Relaxed structures: Co2NiCu2

Films of Co2NiCu2 with (001) faces were cut to different thicknesses. Each has the bulk's composition, and bare surfaces. Indices refer to the conventional cell of the ordered crystal (Immm). The in-plane lattice was held at the bulk's, and all atoms relaxed.

The (001) surface of Co2NiCu2 (Immm), 6.2 Å film, spin-polarized, relaxed in PBEsol (Quantum ESPRESSO):
5
Lattice="3.4937 0 0 0 2.4747 0 0 0 18.0374" pbc="T T F"
Co 0 0 6.637
Cu 1.747 1.237 7.747
Ni 0 0 9.019
Cu 1.747 1.237 10.291
Co 0 0 11.401

The (001) surface of Co2NiCu2 (Immm), 12.4 Å film, spin-polarized, relaxed in PBEsol (Quantum ESPRESSO):
10
Lattice="3.4937 0 0 0 2.4747 0 0 0 24.2323" pbc="T T F"
Co 0 0 6.628
Cu 1.747 1.237 7.737
Ni 0 0 9.017
Cu 1.747 1.237 10.241
Co 0 0 11.538
Co 1.747 1.237 12.694
Cu 0 0 13.991
Ni 1.747 1.237 15.216
Cu 0 0 16.496
Co 1.747 1.237 17.604

The (001) surface of Co2NiCu2 (Immm), 18.6 Å film, spin-polarized, relaxed in PBEsol (Quantum ESPRESSO):
15
Lattice="3.4937 0 0 0 2.4747 0 0 0 30.4273" pbc="T T F"
Co 0 0 6.607
Cu 1.747 1.237 7.717
Ni 0 0 8.996
Cu 1.747 1.237 10.222
Co 0 0 11.521
Co 1.747 1.237 12.677
Cu 0 0 13.979
Ni 1.747 1.237 15.214
Cu 0 0 16.448
Co 1.747 1.237 17.751
Co 0 0 18.906
Cu 1.747 1.237 20.205
Ni 0 0 21.431
Cu 1.747 1.237 22.711
Co 0 0 23.82
